Ni3AuO4 (P42mc)

The starting structure is that of NaPt3O4 (Pm-3n), with Pt replaced by Ni, and Na replaced by Au.

VASP relaxed the atoms and the lattice in PBE+U, with PBE PAW potentials (O, Ni_pv, Au), a 520 eV cutoff, Gaussian smearing of 0.05 eV, U = 6.2 eV on Ni d and 4×4×4 k-points along the computed cell's own vectors. r2SCAN was run once at that geometry, with no U, from the same starting spins. The spins are collinear and spin–orbit coupling is left out, so no moment has an orbital part. An atom's moment is the part within a sphere round it, so the atoms' moments needn't add up to the cell's. In a test, such moments on V to Ni lay typically 0.2 to 0.4 μB from measured ordered moments. In a test, a search of spin orders like the one below ended with antiparallel spins for three in four known antiferromagnets, and with parallel ones for seven in eight ferromagnets.

Computing times, on virtual CPUs of a shared server
Method | k-points | Work | Runs | Total CPU time
PBE+U (VASP) | 4×4×4 | 1 cell of 16 atoms, relaxed | 18 | 14 h
r2SCAN (VASP) | 4×4×4 | 1 cell of 16 atoms, fixed geometry | 1 | 66 min
A total includes any relaxation, mostly from another method's geometry, and further runs for band edges, spin states, other properties or references, whose cells and meshes can differ.

A machine-learned potential finds that the relaxed structure, once disturbed, distorts and gains about 130 meV per atom or more. The relaxed crystal lies within 0.1 Å of the higher symmetry Pm-3n. In a test of crystals so near a higher symmetry, about one in twenty had stopped over 1 meV per atom short of its minimum. In a metal, r2SCAN tends to overstate moments. The PBE+U formation energy is against the pure elements, each relaxed by the same method but with no U on Ni. It includes the fitted corrections of Wang et al. (2021) that the Materials Project uses: −0.687 eV for each O and −2.541 eV for each Ni. In a test on known compounds, such values lay typically 0.05 eV per atom from measured enthalpies, and over 0.18 in one case of ten. It doesn't show whether the crystal is stable against other compounds.

The crystal is tetragonal (P42mc). Its 16-atom cell in extended XYZ format, in Å:
16
Lattice="5.6987 0 0 0 5.6719 0 0 0 5.6719" pbc="T T T"
O 4.269 1.415 1.421
O 1.42 1.415 4.251
O 1.42 4.256 1.421
O 4.269 4.257 4.251
O 1.42 1.415 1.421
O 4.269 4.257 1.421
O 4.269 1.415 4.251
O 1.42 4.256 4.251
Ni 4.299 0 2.836
Ni 5.696 2.836 1.427
Ni 5.696 2.836 4.245
Ni 1.45 0 2.836
Ni 2.846 4.263 0
Ni 2.846 1.409 0
Au 2.849 2.836 2.836
Au 5.698 0 0

Spin moments in μB, in the same order of atoms:
PBE+U: 0.02 −0.03 −0.03 0.02 −0.03 0.02 0.02 −0.03 1.73 1.67 1.67 −1.73 −1.67 −1.67 0.00 0.00
r2SCAN: 0.00 0.00 0.00 0.00 0.00 0.00 0.00 0.00 −0.04 1.07 1.07 0.04 −1.07 −1.07 0.01 −0.01

Property | Method and value
Net spin moment of the 16-atom cell | PBE+U gives 0.00 μB, r2SCAN gives 0.01 μB
Formation energy | PBE+U gives −0.502 eV/atom
Volume | PBE+U gives 11.46 Å³ per atom

In PBE+U the state given has antiparallel spins that cancel, and no gap or one of under 0.1 eV. Its spins started with sizes of 1 μB on Ni. The crystal was first relaxed from a start with parallel spins, and two other patterns of signs were then tried at that geometry. The lower lay 20 meV per atom of Ni below the first state, so it was relaxed in its turn and is the one given. The first had parallel spins, with a net moment of 11.49 μB for this cell. An order that wasn't tried may lie lower. The relaxation kept the symmetry of the atoms and their starting spins. Any distortions of under 0.02 Å were then averaged out. The crystal started in the space group Pm-3n and ended in P42mc. That change may belong to this one state at 0 K, and need not be seen in a sample. r2SCAN reached another spin state than PBE+U did.